Relaxed structures: HfBiTe

A second layer was laid on a sheet of HfBiTe, in different stackings. The atoms and the in-plane lattice relaxed, and the threefold axis kept the layers from sliding.

A sheet of HfBiTe, relaxed in r2SCAN+D3(BJ) (VASP):
3
Lattice="3.7546 0 0 -1.8773 3.2515 0 0 0 17.0295" pbc="T T F"
Te 1.877 1.084 6.526
Hf 0 2.168 8.327
Bi 0 0 10.52

A sheet of HfBiTe, relaxed in rev-vdW-DF2 (VASP):
3
Lattice="3.7171 0 0 -1.8586 3.2191 0 0 0 17.0295" pbc="T T F"
Te 1.859 1.073 6.489
Hf 0 2.146 8.325
Bi 0 0 10.558

A sheet of HfBiTe, relaxed in LDA (GPAW):
3
Lattice="3.6279 0 0 -1.814 3.1419 0 0 0 17.0295" pbc="T T F"
Te 1.814 1.047 6.503
Hf 0 2.095 8.324
Bi 0 0 10.545

A sheet of HfBiTe, two layers, parallel, Te over Hf, relaxed in r2SCAN+D3(BJ) (VASP):
6
Lattice="3.7436 0 0 -1.8718 3.2421 0 0 0 24.1383" pbc="T T F"
Te 0 0 6.304
Hf 1.872 1.081 8.112
Bi 0 2.161 10.305
Te 1.872 1.081 13.827
Hf 0 2.161 15.631
Bi 0 0 17.838

A sheet of HfBiTe, two layers, parallel, Te over Hf, relaxed in rev-vdW-DF2 (VASP):
6
Lattice="3.7093 0 0 -1.8546 3.2123 0 0 0 24.1383" pbc="T T F"
Te 0 0 6.28
Hf 1.855 1.071 8.123
Bi 0 2.142 10.358
Te 1.855 1.071 13.775
Hf 0 2.142 15.615
Bi 0 0 17.865

A sheet of HfBiTe, two layers, parallel, Te over Hf, relaxed in LDA (GPAW):
6
Lattice="3.6206 0 0 -1.8103 3.1355 0 0 0 24.1383" pbc="T T F"
Te 0 0 6.382
Hf 1.81 1.045 8.209
Bi 0 2.09 10.429
Te 1.81 1.045 13.702
Hf 0 2.09 15.528
Bi 0 0 17.767

A sheet of HfBiTe, two layers, parallel, Te over Te, relaxed in r2SCAN+D3(BJ) (VASP):
6
Lattice="3.7437 0 0 -1.8719 3.2421 0 0 0 24.1383" pbc="T T F"
Te 0 0 6.419
Hf 1.872 1.081 8.232
Bi 0 2.161 10.411
Te 0 0 13.715
Hf 1.872 1.081 15.515
Bi 0 2.161 17.725

A sheet of HfBiTe, two layers, parallel, Te over Te, relaxed in rev-vdW-DF2 (VASP):
6
Lattice="3.7156 0 0 -1.8578 3.2178 0 0 0 24.1383" pbc="T T F"
Te 0 0 6.416
Hf 1.858 1.073 8.262
Bi 0 2.145 10.469
Te 0 0 13.651
Hf 1.858 1.073 15.484
Bi 0 2.145 17.734

A sheet of HfBiTe, two layers, parallel, Te over Te, relaxed in LDA (GPAW):
6
Lattice="3.6293 0 0 -1.8146 3.143 0 0 0 24.1383" pbc="T T F"
Te 0 0 6.555
Hf 1.815 1.048 8.387
Bi 0 2.095 10.565
Te 0 0 13.545
Hf 1.815 1.048 15.363
Bi 0 2.095 17.601

A sheet of HfBiTe, two layers, turned 180°, Te over Bi, relaxed in r2SCAN+D3(BJ) (VASP):
6
Lattice="3.7447 0 0 -1.8724 3.243 0 0 0 24.8383" pbc="T T F"
Te 0 0 6.446
Hf 1.872 1.081 8.254
Bi 0 2.162 10.445
Te 0 2.162 14.389
Hf 1.872 1.081 16.188
Bi 0 0 18.394

A sheet of HfBiTe, two layers, turned 180°, Te over Bi, relaxed in rev-vdW-DF2 (VASP):
6
Lattice="3.7154 0 0 -1.8577 3.2176 0 0 0 24.8383" pbc="T T F"
Te 0 0 6.416
Hf 1.858 1.073 8.257
Bi 0 2.145 10.483
Te 0 2.145 14.35
Hf 1.858 1.073 16.182
Bi 0 0 18.428

A sheet of HfBiTe, two layers, turned 180°, Te over Bi, relaxed in LDA (GPAW):
6
Lattice="3.6299 0 0 -1.815 3.1436 0 0 0 24.8383" pbc="T T F"
Te 0 0 6.52
Hf 1.815 1.048 8.345
Bi 0 2.096 10.55
Te 0 2.096 14.281
Hf 1.815 1.048 16.094
Bi 0 0 18.327

A sheet of HfBiTe, two layers, turned 180°, Te over Hf, relaxed in r2SCAN+D3(BJ) (VASP):
6
Lattice="3.744 0 0 -1.872 3.2424 0 0 0 24.1383" pbc="T T F"
Te 0 0 6.365
Hf 1.872 1.081 8.173
Bi 0 2.162 10.362
Te 1.872 1.081 13.768
Hf 0 0 15.57
Bi 0 2.162 17.778

A sheet of HfBiTe, two layers, turned 180°, Te over Hf, relaxed in rev-vdW-DF2 (VASP):
6
Lattice="3.7115 0 0 -1.8558 3.2143 0 0 0 24.1383" pbc="T T F"
Te 0 0 6.346
Hf 1.856 1.071 8.187
Bi 0 2.143 10.417
Te 1.856 1.071 13.714
Hf 0 0 15.551
Bi 0 2.143 17.802

A sheet of HfBiTe, two layers, turned 180°, Te over Hf, relaxed in LDA (GPAW):
6
Lattice="3.6236 0 0 -1.8118 3.1381 0 0 0 24.1383" pbc="T T F"
Te 0 0 6.464
Hf 1.812 1.046 8.29
Bi 0 2.092 10.501
Te 1.812 1.046 13.625
Hf 0 0 15.448
Bi 0 2.092 17.688
